Relaxed structures: Ti3B2Si

The amount of N in Ti3B2Si was varied, by putting it in place of one B atom in cells of 36 and 12 atoms. In each cell the atoms and the lattice relaxed.

N substituting for B in Ti3B2Si (P63/mmc), 8.33% N, relaxed in PBE (VASP):
{"group": "P31m", "cell": {"a": 5.451, "c": 18.2}, "sites": [["B", "1a", 0, 0, 0.0744], ["B", "2b", "1/3", "2/3", 0.0747], ["B", "2b", "1/3", "2/3", 0.4259], ["B", "3c", 0, 0.3325, 0.9264], ["B", "3c", 0, 0.333, 0.5716], ["N", "1a", 0, 0, 0.4258], ["Si", "3c", 0, 0.6454, 0.2535], ["Si", "3c", 0, 0.6638, 0.7479], ["Ti", "1a", 0, 0, 0.64], ["Ti", "1a", 0, 0, 0.8568], ["Ti", "2b", "1/3", "2/3", 0.6386], ["Ti", "2b", "1/3", "2/3", 0.8576], ["Ti", "3c", 0, 0.3211, 0.3628], ["Ti", "3c", 0, 0.3311, 0.143], ["Ti", "3c", 0, 0.6663, 0.0007], ["Ti", "3c", 0, 0.6766, 0.4972]]}

N substituting for B in Ti3B2Si (P63/mmc), 25% N, relaxed in PBE (VASP):
12
Lattice="3.1197 0 0 -1.5599 2.7017 0 0 0 18.0983" pbc="T T T"
Ti 0 0 0.039
B 0 1.801 1.389
Ti 1.56 0.901 2.626
Si 0 0 4.641
Ti 1.56 0.901 6.614
N 0 1.801 7.707
Ti 0 0 8.952
B 1.56 0.901 10.287
Ti 0 1.801 11.487
Si 0 0 13.498
Ti 0 1.801 15.523
B 1.56 0.901 16.778
